Relaxed structures from a DFT study of Al on Hf's site in HfO2 (Pca21)

They can include metastable forms and reference structures, such as a clean host or a free molecule. Learned potentials proposed many of the starting structures, and made any amorphous part.

A periodic cell (32 Hf and 64 O atoms), relaxed in r2SCAN:
96
Lattice="10.4923 0 0 5.2462 -10.0601 0 5.2462 0 -10.1175" pbc="T T T"
Hf 10.665 -8.886 -10.11
Hf 15.911 -8.886 -10.109
Hf 13.289 -6.205 -10.109
Hf 18.536 -6.205 -10.109
Hf 10.666 -3.856 -10.109
Hf 15.912 -3.856 -10.109
Hf 8.044 -1.175 -10.109
Hf 13.29 -1.175 -10.109
O 14.532 -9.872 -8.849
O 19.778 -9.872 -8.849
O 11.91 -5.218 -8.85
O 17.156 -5.218 -8.85
O 9.286 -4.842 -8.849
O 14.532 -4.842 -8.849
O 6.663 -0.188 -8.85
O 11.909 -0.188 -8.85
O 11.195 -7.888 -8.302
O 16.442 -7.888 -8.302
O 8.573 -7.202 -8.302
O 13.819 -7.202 -8.302
O 5.949 -2.858 -8.302
O 11.195 -2.858 -8.302
O 8.573 -2.173 -8.302
O 13.819 -2.173 -8.302
Hf 12.941 -8.886 -7.58
Hf 18.188 -8.886 -7.58
Hf 10.319 -6.204 -7.58
Hf 15.566 -6.204 -7.58
Hf 7.695 -3.856 -7.58
Hf 12.941 -3.856 -7.58
Hf 5.073 -1.173 -7.58
Hf 10.319 -1.173 -7.58
O 9.075 -9.871 -6.32
O 14.321 -9.871 -6.32
O 6.453 -5.219 -6.319
O 11.699 -5.219 -6.319
O 9.075 -4.841 -6.32
O 14.322 -4.841 -6.32
O 6.453 -0.189 -6.319
O 11.699 -0.189 -6.319
O 7.166 -7.888 -5.772
O 12.412 -7.888 -5.772
O 9.789 -7.202 -5.773
O 15.036 -7.202 -5.773
O 7.166 -2.858 -5.772
O 12.412 -2.858 -5.772
O 4.543 -2.172 -5.773
O 9.789 -2.172 -5.773
Hf 10.666 -8.886 -5.051
Hf 15.912 -8.886 -5.051
Hf 8.044 -6.205 -5.05
Hf 13.29 -6.205 -5.05
Hf 5.419 -3.856 -5.051
Hf 10.665 -3.856 -5.051
Hf 8.043 -1.175 -5.05
Hf 13.29 -1.175 -5.05
O 9.286 -9.872 -3.79
O 14.532 -9.872 -3.79
O 6.663 -5.219 -3.791
O 11.909 -5.219 -3.791
O 9.286 -4.842 -3.79
O 14.532 -4.842 -3.79
O 6.663 -0.188 -3.791
O 11.909 -0.188 -3.791
O 5.949 -7.888 -3.243
O 11.195 -7.888 -3.243
O 8.573 -7.203 -3.243
O 13.819 -7.203 -3.243
O 5.949 -2.858 -3.243
O 11.195 -2.858 -3.243
O 3.326 -2.172 -3.243
O 8.572 -2.172 -3.243
Hf 7.695 -8.886 -2.521
Hf 12.941 -8.886 -2.521
Hf 5.073 -6.204 -2.521
Hf 10.319 -6.204 -2.521
Hf 7.695 -3.856 -2.521
Hf 12.941 -3.856 -2.521
Hf 5.073 -1.173 -2.521
Hf 10.319 -1.173 -2.522
O 9.075 -9.871 -1.261
O 14.322 -9.871 -1.261
O 6.453 -5.219 -1.261
O 11.699 -5.219 -1.261
O 3.829 -4.841 -1.261
O 9.075 -4.841 -1.261
O 1.207 -0.189 -1.26
O 6.453 -0.189 -1.26
O 7.165 -7.888 -0.713
O 12.412 -7.888 -0.713
O 4.543 -7.202 -0.714
O 9.789 -7.202 -0.714
O 1.92 -2.858 -0.713
O 7.166 -2.858 -0.713
O 4.543 -2.172 -0.714
O 9.789 -2.172 -0.714

A periodic cell (1 Al, 31 Hf and 64 O atoms, charge -1), relaxed in r2SCAN:
96
Lattice="10.4923 0 0 5.2462 -10.0601 0 5.2462 0 -10.1175" pbc="T T T"
Hf 15.891 -8.882 -10.109
Hf 18.578 -6.273 -10.09
Hf 13.272 -6.208 -10.097
Hf 15.921 -3.869 -10.113
Hf 10.665 -3.846 -10.107
Hf 7.991 -1.157 -10.103
Al 10.813 -8.75 -9.94
O 19.878 -9.801 -8.988
O 14.542 -9.874 -8.858
O 11.931 -0.174 -8.856
O 11.935 -5.192 -8.832
O 17.181 -5.221 -8.846
O 9.314 -4.84 -8.832
O 14.551 -4.826 -8.833
O 6.689 -0.133 -8.839
O 11.216 -7.854 -8.3
O 16.458 -7.878 -8.313
O 8.582 -7.18 -8.266
O 13.84 -7.194 -8.301
O 5.978 -2.829 -8.331
O 11.222 -2.835 -8.321
O 8.582 -2.173 -8.315
O 13.841 -2.132 -8.292
Hf 12.954 -8.867 -7.573
Hf 18.22 -8.882 -7.614
Hf 10.341 -6.195 -7.558
Hf 15.583 -6.198 -7.577
Hf 7.704 -3.856 -7.577
Hf 12.962 -3.828 -7.568
Hf 10.328 -1.168 -7.594
Hf 5.098 -1.119 -7.649
O 9.096 -9.864 -6.371
O 14.338 -9.874 -6.34
O 6.449 -5.212 -6.31
O 11.706 -5.2 -6.306
O 9.069 -4.843 -6.302
O 14.325 -4.838 -6.304
O 6.462 -0.184 -6.325
O 11.721 -0.194 -6.327
O 7.182 -7.892 -5.798
O 12.42 -7.881 -5.766
O 9.8 -7.2 -5.755
O 15.041 -7.212 -5.785
O 7.165 -2.858 -5.782
O 12.414 -2.849 -5.771
O 4.55 -2.165 -5.793
O 9.798 -2.18 -5.81
Hf 10.669 -8.892 -5.052
Hf 15.926 -8.896 -5.069
Hf 8.058 -1.18 -5.058
Hf 13.31 -1.167 -5.064
Hf 8.039 -6.216 -5.036
Hf 13.307 -6.204 -5.033
Hf 5.417 -3.844 -5.037
Hf 10.665 -3.842 -5.027
O 9.288 -9.884 -3.811
O 14.549 -9.876 -3.834
O 6.678 -5.214 -3.779
O 11.922 -5.222 -3.786
O 9.302 -4.869 -3.783
O 14.554 -4.868 -3.764
O 6.669 -0.201 -3.796
O 11.917 -0.198 -3.772
O 5.944 -7.878 -3.285
O 11.171 -7.893 -3.255
O 3.324 -2.2 -3.274
O 8.589 -2.22 -3.309
O 8.547 -7.216 -3.221
O 13.813 -7.216 -3.235
O 5.948 -2.852 -3.245
O 11.195 -2.864 -3.233
Hf 7.625 -8.88 -2.466
Hf 12.926 -8.904 -2.526
Hf 5.07 -6.264 -2.462
Hf 10.311 -6.22 -2.514
Hf 7.701 -3.854 -2.523
Hf 12.94 -3.869 -2.513
Hf 5.046 -1.182 -2.524
Hf 10.307 -1.145 -2.482
O 8.885 0.001 -1.407
O 9.004 -9.9 -1.268
O 11.689 -5.227 -1.26
O 9.056 -4.86 -1.254
O 6.348 -0.172 -1.257
O 6.436 -5.218 -1.244
O 3.818 -4.903 -1.237
O 1.079 -0.093 -1.198
O 7.129 -7.877 -0.664
O 12.395 -7.898 -0.721
O 4.564 -7.342 -0.668
O 9.767 -7.216 -0.719
O 1.91 -2.841 -0.741
O 7.15 -2.846 -0.738
O 4.508 -2.198 -0.731
O 9.777 -2.223 -0.718
Hf 8.044 -1.169 -0.006

A periodic cell (1 Al, 31 Hf and 64 O atoms, charge +1), relaxed in r2SCAN:
96
Lattice="10.4923 0 0 5.2462 -10.0601 0 5.2462 0 -10.1175" pbc="T T T"
Hf 15.895 -8.87 -10.109
Hf 13.307 -6.075 -10.066
Hf 10.648 -3.856 -10.096
Hf 15.885 -3.809 -10.096
Hf 8.025 -1.175 -10.107
Hf 13.268 -1.158 -10.116
Hf 18.375 -6.141 -10.01
Al 10.822 -9.106 -9.777
O 14.56 -9.869 -8.866
O 19.873 -9.871 -8.946
O 11.934 -0.143 -8.853
O 11.891 -5.204 -8.825
O 17.119 -5.168 -8.799
O 9.262 -4.833 -8.838
O 14.513 -4.817 -8.832
O 6.704 -0.178 -8.816
O 16.48 -7.814 -8.368
O 8.63 -7.223 -8.4
O 11.217 -7.929 -8.297
O 13.826 -7.193 -8.327
O 5.957 -2.832 -8.297
O 11.203 -2.836 -8.331
O 8.581 -2.159 -8.31
O 13.816 -2.15 -8.278
Hf 18.224 -8.874 -7.614
Hf 10.332 -6.226 -7.579
Hf 5.075 -1.168 -7.574
Hf 10.326 -1.168 -7.583
Hf 12.959 -8.857 -7.544
Hf 15.549 -6.194 -7.544
Hf 7.711 -3.815 -7.535
Hf 12.923 -3.823 -7.543
O 9.072 -9.873 -6.354
O 14.335 -9.88 -6.335
O 6.431 -5.202 -6.3
O 11.679 -5.213 -6.293
O 9.057 -4.865 -6.308
O 14.298 -4.843 -6.298
O 6.454 -0.179 -6.307
O 11.711 -0.191 -6.329
O 7.155 -7.871 -5.863
O 12.41 -7.878 -5.751
O 9.769 -7.224 -5.804
O 15.009 -7.215 -5.795
O 12.386 -2.852 -5.765
O 7.151 -2.843 -5.762
O 4.523 -2.167 -5.776
O 9.775 -2.192 -5.803
Hf 10.656 -8.89 -5.051
Hf 15.911 -8.895 -5.086
Hf 8.03 -6.225 -5.053
Hf 13.279 -1.177 -5.065
Hf 13.277 -6.198 -5.014
Hf 5.404 -3.836 -5.047
Hf 10.645 -3.848 -5.014
Hf 8.049 -1.162 -5.046
O 9.257 -9.877 -3.804
O 14.539 -9.864 -3.825
O 6.66 -5.208 -3.784
O 11.915 -5.222 -3.752
O 9.278 -4.869 -3.779
O 14.544 -4.837 -3.771
O 6.647 -0.198 -3.787
O 11.893 -0.211 -3.778
O 6.014 -7.858 -3.377
O 11.189 -7.871 -3.259
O 8.566 -7.236 -3.261
O 3.313 -2.193 -3.259
O 8.597 -2.187 -3.278
O 13.892 -7.223 -3.209
O 11.199 -2.867 -3.202
O 5.948 -2.846 -3.248
Hf 7.657 -8.937 -2.57
Hf 5.161 -6.196 -2.602
Hf 12.936 -8.896 -2.539
Hf 10.288 -6.216 -2.522
Hf 12.934 -3.865 -2.496
Hf 7.693 -3.82 -2.523
Hf 5.051 -1.177 -2.529
Hf 10.299 -1.127 -2.475
O 14.165 -9.996 -1.363
O 8.993 -9.875 -1.264
O 6.445 -5.185 -1.258
O 6.353 -0.153 -1.252
O 11.633 -5.217 -1.216
O 3.828 -5.111 -1.231
O 9.063 -4.807 -1.246
O 1.131 -0.099 -1.166
O 6.952 -7.725 -0.786
O 5.432 -7.611 -0.782
O 4.49 -2.233 -0.763
O 12.471 -7.85 -0.735
O 9.651 -7.243 -0.741
O 1.925 -2.883 -0.701
O 7.144 -2.837 -0.727
O 9.778 -2.169 -0.703

A periodic cell (1 Al, 31 Hf and 64 O atoms, atomic moments summing to 0.9 μB), relaxed in r2SCAN:
96
Lattice="10.4923 0 0 5.2462 -10.0601 0 5.2462 0 -10.1175" pbc="T T T"
Hf 15.897 -8.886 -10.099
Hf 13.288 -6.162 -10.081
Hf 15.912 -3.854 -10.11
Hf 10.666 -3.845 -10.107
Hf 8.001 -1.168 -10.1
Hf 18.517 -6.199 -10.047
Al 10.849 -8.887 -9.879
O 19.887 -9.825 -8.985
O 14.56 -9.877 -8.86
O 11.941 -0.16 -8.858
O 11.934 -5.191 -8.828
O 17.18 -5.202 -8.836
O 9.317 -4.847 -8.84
O 14.552 -4.834 -8.835
O 6.701 -0.128 -8.843
O 11.207 -7.876 -8.286
O 16.468 -7.862 -8.325
O 8.591 -7.178 -8.284
O 13.837 -7.198 -8.307
O 5.981 -2.825 -8.329
O 11.225 -2.831 -8.331
O 8.587 -2.17 -8.315
O 13.842 -2.14 -8.291
Hf 12.96 -8.863 -7.559
Hf 18.227 -8.875 -7.61
Hf 15.577 -6.203 -7.563
Hf 7.713 -3.841 -7.559
Hf 12.957 -3.825 -7.557
Hf 10.336 -1.169 -7.587
Hf 5.097 -1.128 -7.634
Hf 10.344 -6.205 -7.55
O 9.094 -9.864 -6.368
O 14.341 -9.875 -6.339
O 6.443 -5.206 -6.311
O 11.7 -5.201 -6.299
O 9.067 -4.849 -6.304
O 14.317 -4.841 -6.305
O 6.464 -0.182 -6.327
O 11.721 -0.191 -6.33
O 7.172 -7.886 -5.807
O 12.414 -7.883 -5.755
O 9.791 -7.203 -5.752
O 15.029 -7.212 -5.785
O 7.157 -2.853 -5.779
O 12.402 -2.847 -5.771
O 4.539 -2.162 -5.795
O 9.788 -2.185 -5.812
Hf 15.919 -8.9 -5.075
Hf 8.053 -1.175 -5.058
Hf 13.298 -1.166 -5.066
Hf 10.66 -8.897 -5.05
Hf 8.035 -6.217 -5.038
Hf 13.291 -6.199 -5.029
Hf 5.41 -3.836 -5.048
Hf 10.655 -3.843 -5.019
O 9.27 -9.878 -3.803
O 14.54 -9.871 -3.833
O 6.663 -5.214 -3.781
O 11.915 -5.223 -3.774
O 9.29 -4.872 -3.782
O 14.545 -4.856 -3.778
O 6.655 -0.205 -3.8
O 11.906 -0.199 -3.775
O 5.959 -7.873 -3.301
O 11.178 -7.889 -3.25
O 3.322 -2.2 -3.273
O 8.592 -2.217 -3.309
O 8.543 -7.219 -3.217
O 13.838 -7.214 -3.221
O 5.944 -2.852 -3.246
O 11.196 -2.866 -3.224
Hf 7.627 -8.902 -2.498
Hf 12.928 -8.912 -2.545
Hf 5.1 -6.222 -2.545
Hf 10.304 -6.22 -2.517
Hf 12.937 -3.868 -2.51
Hf 7.698 -3.845 -2.53
Hf 5.045 -1.179 -2.525
Hf 10.301 -1.142 -2.48
O 8.877 -0.005 -1.409
O 8.982 -9.887 -1.256
O 9.055 -4.849 -1.253
O 6.338 -0.151 -1.26
O 6.428 -5.235 -1.24
O 11.675 -5.229 -1.243
O 3.827 -4.96 -1.241
O 1.078 -0.09 -1.196
O 12.475 -7.874 -0.718
O 4.66 -7.472 -0.687
O 9.745 -7.233 -0.72
O 1.914 -2.853 -0.735
O 7.149 -2.849 -0.742
O 4.505 -2.204 -0.74
O 9.777 -2.214 -0.717
O 7.054 -7.844 -0.65
Hf 8.04 -1.171 -0.002

A periodic cell (1 Al, 63 Hf and 128 O atoms, charge -1), relaxed in r2SCAN:
192
Lattice="0 10.0601 10.1175 0 10.0601 -10.1175 -10.4923 10.0601 0" pbc="T T T"
O -1.117 10.319 -8.996
O -3.823 14.891 -8.862
O -6.455 15.275 -8.851
O -9.06 19.991 -8.846
O -1.927 12.94 -8.26
O -7.176 17.954 -8.301
Hf -0.161 8.95 -7.658
Hf -2.78 11.236 -7.612
Hf -5.421 13.914 -7.581
Hf -8.051 16.271 -7.573
O -1.404 10.253 -6.377
O -4.047 14.899 -6.327
O -6.675 15.269 -6.32
O -9.286 19.934 -6.328
O -0.702 7.893 -5.79
O -3.325 12.223 -5.782
O -5.955 12.913 -5.767
O -0.702 12.919 -5.763
O -8.581 17.256 -5.77
O -3.344 17.265 -5.794
O -5.962 17.941 -5.781
O -8.579 22.299 -5.769
Hf -2.437 8.885 -5.078
Hf -5.075 11.223 -5.053
Hf -2.455 13.908 -5.055
Hf -5.079 16.26 -5.055
Hf -7.709 18.941 -5.059
Hf -10.319 21.291 -5.061
Hf -7.711 13.909 -5.037
Hf -10.338 16.268 -5.04
O -1.203 5.191 -3.768
O -3.828 9.864 -3.8
O -6.45 10.239 -3.788
O -1.214 10.241 -3.818
O -9.078 14.899 -3.782
O -3.832 14.902 -3.797
O -6.455 15.267 -3.792
O -1.206 15.258 -3.79
O -9.086 19.929 -3.796
O -3.844 19.918 -3.8
O -6.468 20.304 -3.793
O -9.082 24.962 -3.785
O -1.923 7.87 -3.264
O -4.55 12.231 -3.25
O -4.557 17.259 -3.252
O -7.184 17.935 -3.255
O -1.915 17.906 -3.306
O -7.189 12.909 -3.22
O -1.927 12.907 -3.245
O -9.797 17.261 -3.242
O -9.804 22.286 -3.246
O -7.185 22.977 -3.246
Hf -0.186 3.786 -2.459
Hf -2.793 6.182 -2.514
Hf -5.435 8.874 -2.518
Hf -0.188 8.879 -2.533
Hf -8.11 11.241 -2.456
Hf -2.81 11.228 -2.533
Hf -5.436 13.906 -2.521
Hf -0.183 13.911 -2.521
Hf -8.056 16.252 -2.523
Hf -2.799 16.269 -2.53
Hf -5.443 18.938 -2.525
Hf -8.058 21.293 -2.525
O -1.614 20.122 -1.413
O -4.062 9.875 -1.267
O -6.707 10.227 -1.258
O -1.436 10.234 -1.279
O -4.057 14.895 -1.262
O -6.677 15.268 -1.261
O -1.435 15.263 -1.264
O -9.316 19.931 -1.264
O -4.145 19.949 -1.26
O -6.716 20.297 -1.259
O -9.298 24.967 -1.257
O -1.427 5.152 -1.239
O -9.301 14.896 -1.249
O -0.684 2.708 -0.665
O -3.333 7.198 -0.724
O -5.965 7.883 -0.71
O -0.724 7.864 -0.734
O -8.608 12.236 -0.651
O -3.338 12.231 -0.722
O -5.968 12.902 -0.718
O -0.718 12.911 -0.716
O -8.591 17.26 -0.72
O -3.349 17.27 -0.74
O -5.979 17.932 -0.721
O -0.726 17.905 -0.718
O -8.592 22.299 -0.719
O -3.355 22.28 -0.719
O -5.974 22.975 -0.727
O -8.593 27.351 -0.735
Hf -2.414 3.782 0.026
Hf -5.077 6.197 -0.002
Hf -7.742 8.908 0.02
Hf -2.461 8.878 0
Hf -5.084 11.232 0.008
Hf -7.71 13.908 0.019
Hf -2.464 13.913 0.005
Hf -10.326 16.257 0.015
Hf -5.079 16.263 -0.001
Hf -7.714 18.935 0.008
Hf -2.459 18.959 -0.008
Hf -10.33 21.295 0.003
Hf -5.104 21.297 0.007
Hf -7.707 23.98 0.006
Hf -10.328 26.328 0.008
Al -10.169 11.364 0.178
O -1.213 10.242 1.25
O -1.192 5.209 1.278
O -3.83 9.872 1.261
O -6.446 10.249 1.27
O -9.066 14.916 1.278
O -3.823 14.917 1.267
O -6.445 15.285 1.272
O -1.209 15.288 1.273
O -9.082 19.937 1.267
O -3.821 19.946 1.259
O -6.457 20.299 1.269
O -9.078 24.967 1.276
O -4.544 7.198 1.805
O -1.918 7.876 1.796
O -4.541 12.242 1.803
O -9.779 12.254 1.814
O -7.155 12.929 1.823
O -1.921 12.917 1.809
O -9.782 17.273 1.805
O -4.53 17.277 1.802
O -7.164 17.946 1.816
O -1.907 17.986 1.824
O -9.792 22.295 1.811
O -4.542 22.296 1.812
O -7.163 22.968 1.802
O -9.777 27.351 1.792
Hf -0.161 3.855 2.549
Hf -2.797 6.19 2.526
Hf -5.423 8.879 2.531
Hf -0.18 8.887 2.529
Hf -8.036 11.249 2.54
Hf -2.802 11.235 2.533
Hf -5.414 13.926 2.538
Hf -0.178 13.917 2.54
Hf -8.042 16.273 2.548
Hf -2.787 16.286 2.537
Hf -5.416 18.948 2.538
Hf -8.045 21.295 2.536
O -1.429 5.218 3.805
O -4.048 9.877 3.786
O -6.665 10.245 3.798
O -1.421 10.242 3.771
O -9.291 14.916 3.809
O -4.04 14.912 3.795
O -6.664 15.281 3.799
O -1.425 15.276 3.806
O -9.287 19.928 3.801
O -4.032 19.93 3.785
O -6.663 20.309 3.795
O -9.302 24.967 3.802
O -0.711 7.881 4.312
O -3.336 12.234 4.339
O -5.959 12.917 4.338
O -0.715 12.906 4.333
O -3.334 17.267 4.338
O -5.954 17.948 4.341
O -8.578 22.297 4.328
O -8.577 17.27 4.353
Hf -2.448 8.877 5.06
Hf -5.084 11.231 5.062
Hf -7.701 13.922 5.071
Hf -2.447 13.909 5.077
Hf -10.332 16.281 5.086
Hf -5.075 16.267 5.069
Hf -7.698 18.958 5.081
Hf -10.324 21.286 5.06
O -1.204 10.243 6.281
O -3.83 14.903 6.321
O -6.456 15.274 6.324
O -9.076 19.929 6.355
O -9.792 22.3 6.84
O -4.573 12.237 6.855
O -1.932 12.901 6.88
O -9.8 17.269 6.88
O -4.542 17.254 6.878
O -7.165 17.936 6.864
Hf -0.194 8.928 7.642
Hf -2.825 11.215 7.591
Hf -5.427 13.916 7.594
Hf -8.062 16.273 7.595
O -4.054 14.898 8.846
O -6.68 15.278 8.855
O -9.416 20.039 8.92

A periodic cell (64 Hf and 128 O atoms), relaxed in r2SCAN:
192
Lattice="0 10.0601 10.1175 0 10.0601 -10.1175 -10.4923 10.0601 0" pbc="T T T"
O -1.206 10.246 -8.85
O -3.83 14.904 -8.849
O -6.452 15.276 -8.85
O -9.076 19.934 -8.849
O -1.917 12.917 -8.302
O -7.163 17.947 -8.302
Hf -0.172 8.886 -7.579
Hf -2.795 11.234 -7.58
Hf -5.418 13.916 -7.579
Hf -8.041 16.264 -7.58
O -1.416 10.247 -6.32
O -4.04 14.904 -6.321
O -6.662 15.277 -6.32
O -9.286 19.935 -6.321
O -0.706 7.887 -5.772
O -3.329 12.234 -5.773
O -5.952 12.917 -5.772
O -0.706 12.917 -5.772
O -8.575 17.264 -5.773
O -3.329 17.264 -5.773
O -5.952 17.947 -5.772
O -8.575 22.294 -5.773
Hf -2.451 8.886 -5.05
Hf -7.698 13.916 -5.05
Hf -2.451 13.916 -5.05
Hf -7.698 18.946 -5.05
Hf -5.074 11.234 -5.05
Hf -10.32 16.264 -5.05
Hf -5.074 16.264 -5.05
Hf -10.32 21.294 -5.05
O -1.206 5.216 -3.791
O -3.83 9.874 -3.791
O -6.452 10.246 -3.791
O -1.206 10.246 -3.791
O -9.076 14.904 -3.791
O -3.83 14.904 -3.791
O -6.452 15.276 -3.791
O -1.206 15.276 -3.791
O -9.076 19.934 -3.791
O -3.83 19.934 -3.791
O -6.452 20.306 -3.791
O -9.076 24.964 -3.791
O -1.917 7.887 -3.244
O -4.54 12.233 -3.243
O -7.163 12.917 -3.244
O -1.917 12.917 -3.244
O -9.787 17.263 -3.243
O -4.54 17.263 -3.243
O -7.163 17.947 -3.244
O -1.917 17.947 -3.244
O -9.787 22.293 -3.243
O -7.163 22.977 -3.244
Hf -0.172 3.856 -2.52
Hf -2.795 6.204 -2.521
Hf -5.418 8.886 -2.52
Hf -0.172 8.886 -2.52
Hf -8.041 11.234 -2.521
Hf -2.795 11.234 -2.521
Hf -5.418 13.916 -2.52
Hf -0.172 13.916 -2.52
Hf -8.041 16.264 -2.521
Hf -2.795 16.264 -2.521
Hf -5.418 18.946 -2.52
Hf -8.041 21.294 -2.521
O -1.416 5.217 -1.261
O -4.04 9.874 -1.262
O -6.662 10.247 -1.261
O -1.416 10.247 -1.261
O -9.286 14.905 -1.262
O -4.04 14.905 -1.262
O -6.662 15.277 -1.261
O -1.416 15.277 -1.261
O -9.286 19.935 -1.262
O -4.04 19.935 -1.262
O -6.662 20.307 -1.261
O -9.286 24.965 -1.262
O -0.706 2.857 -0.713
O -3.329 7.204 -0.714
O -5.952 7.887 -0.713
O -0.706 7.887 -0.713
O -8.575 12.234 -0.714
O -3.329 12.234 -0.714
O -5.952 12.917 -0.713
O -0.706 12.917 -0.713
O -8.575 17.264 -0.714
O -3.329 17.264 -0.714
O -5.952 17.947 -0.713
O -0.706 17.947 -0.713
O -8.575 22.294 -0.714
O -3.329 22.294 -0.714
O -5.952 22.977 -0.713
O -8.575 27.324 -0.714
Hf -2.451 3.856 0.008
Hf -5.074 6.204 0.009
Hf -7.698 8.886 0.008
Hf -2.451 8.886 0.009
Hf -10.32 11.234 0.009
Hf -5.074 11.234 0.009
Hf -7.698 13.916 0.008
Hf -2.451 13.916 0.009
Hf -10.32 16.264 0.009
Hf -5.074 16.264 0.009
Hf -7.698 18.947 0.009
Hf -2.451 18.947 0.009
Hf -10.32 21.294 0.009
Hf -5.074 21.294 0.009
Hf -7.698 23.977 0.009
Hf -10.32 26.324 0.009
O -1.206 5.216 1.268
O -3.83 9.874 1.268
O -6.452 10.246 1.268
O -1.206 10.246 1.268
O -9.076 14.904 1.268
O -3.83 14.904 1.268
O -6.452 15.276 1.268
O -1.206 15.276 1.268
O -9.076 19.934 1.268
O -3.83 19.934 1.268
O -6.452 20.306 1.268
O -9.076 24.964 1.268
O -4.54 7.203 1.816
O -1.917 7.887 1.815
O -9.787 12.233 1.816
O -4.54 12.233 1.816
O -7.163 12.917 1.815
O -1.917 12.917 1.815
O -9.787 17.263 1.816
O -4.54 17.263 1.816
O -7.163 17.947 1.815
O -1.917 17.947 1.815
O -9.787 22.293 1.816
O -4.54 22.293 1.816
O -7.163 22.977 1.815
O -9.787 27.323 1.816
Hf -0.172 3.856 2.539
Hf -2.795 6.204 2.538
Hf -5.418 8.886 2.539
Hf -0.172 8.886 2.539
Hf -8.041 11.234 2.538
Hf -2.795 11.234 2.538
Hf -5.418 13.916 2.539
Hf -0.172 13.916 2.539
Hf -8.041 16.264 2.538
Hf -2.795 16.264 2.538
Hf -5.418 18.946 2.539
Hf -8.041 21.294 2.538
O -1.416 5.217 3.797
O -4.04 9.874 3.797
O -6.662 10.247 3.797
O -1.416 10.247 3.797
O -9.286 14.904 3.797
O -4.04 14.905 3.797
O -6.662 15.277 3.797
O -1.416 15.277 3.797
O -9.286 19.935 3.797
O -4.04 19.935 3.797
O -6.662 20.307 3.797
O -9.286 24.965 3.797
O -0.706 7.887 4.346
O -3.329 12.234 4.345
O -5.952 12.917 4.346
O -0.706 12.917 4.346
O -8.575 17.264 4.345
O -3.329 17.264 4.345
O -5.952 17.947 4.346
O -8.575 22.294 4.345
Hf -2.451 8.886 5.067
Hf -5.074 11.234 5.068
Hf -7.698 13.916 5.067
Hf -2.451 13.916 5.067
Hf -10.32 16.264 5.068
Hf -5.074 16.264 5.068
Hf -7.698 18.947 5.067
Hf -10.32 21.294 5.068
O -1.206 10.246 6.327
O -3.83 14.904 6.327
O -6.452 15.276 6.327
O -9.076 19.934 6.327
O -4.54 12.233 6.875
O -1.917 12.917 6.874
O -9.787 17.263 6.875
O -4.54 17.263 6.875
O -7.163 17.947 6.874
O -9.787 22.293 6.875
Hf -0.172 8.886 7.598
Hf -2.795 11.234 7.597
Hf -5.418 13.916 7.598
Hf -8.041 16.264 7.597
O -1.416 10.247 8.856
O -4.04 14.905 8.856
O -6.662 15.277 8.856
O -9.286 19.935 8.856
